Relaxed structures: Mo2S3Te

In Mo2S3Te, one Mo atom in 8 (next to 2 S and 4 Te) was replaced by Sb or Re. All runs used one cell of 24 atoms, in which the atoms and the lattice relaxed.

Mo2S3Te (Imm2), relaxed in PBE+D3(BJ) (VASP):
{"group": "Imm2", "cell": {"a": 3.233, "b": 25.419, "c": 5.566}, "sites": [["Mo", "2a", 0, 0, 0.6773], ["Mo", "2b", 0, 0.5, 0.6533], ["Mo", "4d", 0, 0.2497, 0.3345], ["S", "4d", 0, 0.1893, 0.6701], ["S", "4d", 0, 0.3106, 0.6662], ["S", "4d", 0, 0.4384, 0.3302], ["Te", "4d", 0, 0.0747, 0.3337]]}

Mo2S3Te (started in Imm2), relaxed in optB88-vdW (CP2K):
{"group": "Cm", "cell": {"a": 6.561, "b": 26.372, "c": 3.297, "beta": 120.16}, "sites": [["Mo", "2a", 0.1508, 0.5, 0.6507], ["Mo", "2a", 0.1778, 0, 0.6777], ["Mo", "4b", 0.3353, 0.2502, 0.3354], ["S", "4b", 0.1675, 0.3085, 0.6676], ["S", "4b", 0.1704, 0.1914, 0.6706], ["S", "4b", 0.3298, 0.0592, 0.3297], ["Te", "4b", 0.3327, 0.4274, 0.3325]]}

Sb substituting for Mo (next to 2 S and 4 Te) in Mo2S3Te (Imm2), 1 in 8, relaxed in PBE+D3(BJ) (VASP):
24
Lattice="3.1896 0 -5.7623 3.1708 0 5.7515 -1.5854 -12.9173 -2.8757" pbc="T T T"
S 1.625 -11.357 -6.68
S 1.604 -7.99 -4.849
S 1.613 -4.928 -4.816
Mo 3.199 -6.473 -3.863
Te 0.081 -10.968 -3.758
S 3.211 -1.561 -3.804
Te 3.024 -10.826 -3.649
S 0.014 -4.924 -1.962
S 3.19 -4.928 -1.974
Mo 3.261 0 -2.013
S 0.009 -7.995 -1.944
S 3.198 -7.989 -1.94
S 1.626 -11.209 -1.069
Mo 1.6 -6.453 -0.983
Mo 4.785 -6.445 -0.987
Te 1.666 -1.949 -0.882
Te 4.61 -2.091 -0.774
S 1.6 -7.994 0.914
S 1.595 -4.923 0.932
Mo 1.604 0 1.072
Mo 4.811 0 1.08
S 3.211 -1.709 1.806
Mo 3.186 -6.464 1.893
Sb 2.976 0 3.613

Sb substituting for Mo (next to 2 S and 4 Te) in Mo2S3Te (Imm2), 1 in 8, relaxed in optB88-vdW (CP2K):
24
Lattice="3.2563 0 -5.8892 3.2321 0 5.8754 -1.6161 -13.4444 -2.9377" pbc="T T T"
S 1.671 -11.888 -6.846
S 1.638 -8.249 -4.948
S 1.645 -5.193 -4.92
Te 0.099 -11.468 -3.853
Mo 3.265 -6.733 -3.945
S 3.288 -1.556 -3.908
Te 3.067 -11.275 -3.728
Mo 3.338 0 -2.08
S 0.011 -8.258 -1.982
S 3.261 -8.252 -1.982
S 0.015 -5.189 -1.996
S 3.254 -5.195 -2.01
S 1.675 -11.758 -1.082
Mo 1.632 -6.719 -0.999
Mo 4.881 -6.711 -1.007
Te 1.715 -1.977 -0.915
Te 4.683 -2.17 -0.79
S 1.631 -8.255 0.941
S 1.627 -5.186 0.955
Mo 1.649 0 1.084
Mo 4.923 0 1.093
Mo 3.248 -6.726 1.939
S 3.291 -1.686 1.856
Sb 2.962 0 3.706

Re substituting for Mo (next to 2 S and 4 Te) in Mo2S3Te (Imm2), 1 in 8, relaxed in PBE+D3(BJ) (VASP):
24
Lattice="3.2136 0 -5.5584 3.2139 0 5.5586 -1.6069 -12.663 -2.7793" pbc="T T T"
S 1.607 -11.082 -6.49
S 1.607 -7.881 -4.638
S 1.606 -4.783 -4.62
Te -0.015 -10.77 -3.695
Te 3.227 -10.769 -3.695
Mo 3.213 -6.339 -3.703
S 3.214 -1.581 -3.71
S -0.001 -4.787 -1.862
S 3.214 -4.782 -1.859
Mo 3.214 0 -1.921
S 0 -7.881 -1.84
S 3.213 -7.88 -1.841
S 1.608 -11.054 -0.949
Mo 1.607 -6.324 -0.925
Mo 4.82 -6.324 -0.924
Te 1.592 -1.893 -0.916
Te 4.834 -1.894 -0.916
S 1.606 -7.876 0.918
S 1.607 -4.782 0.939
Mo 1.622 0 1.025
Mo 4.807 0 1.024
S 3.215 -1.609 1.831
Mo 3.214 -6.339 1.854
Re 3.213 0 3.563

Re substituting for Mo (next to 2 S and 4 Te) in Mo2S3Te (Imm2), 1 in 8, relaxed in optB88-vdW (CP2K):
24
Lattice="3.2834 0 -5.6924 3.2833 0 5.6924 -1.6417 -13.1108 -2.8462" pbc="T T T"
S 1.642 -11.54 -6.639
S 1.641 -8.098 -4.747
S 1.641 -5.012 -4.733
Te -0.019 -11.221 -3.785
Te 3.303 -11.221 -3.785
Mo 3.282 -6.561 -3.791
S 3.284 -1.571 -3.793
Mo 3.284 0 -1.98
S -0.001 -8.1 -1.887
S 3.283 -8.099 -1.887
S -0.001 -5.018 -1.903
S 3.283 -5.013 -1.901
S 1.642 -11.495 -0.973
Mo 1.641 -6.55 -0.945
Mo 4.924 -6.55 -0.945
Te 1.623 -1.89 -0.939
Te 4.945 -1.89 -0.939
S 1.641 -8.093 0.943
S 1.641 -5.011 0.96
Mo 1.665 0 1.072
Mo 4.902 0 1.071
Mo 3.283 -6.561 1.901
S 3.284 -1.616 1.874
Re 3.284 0 3.597
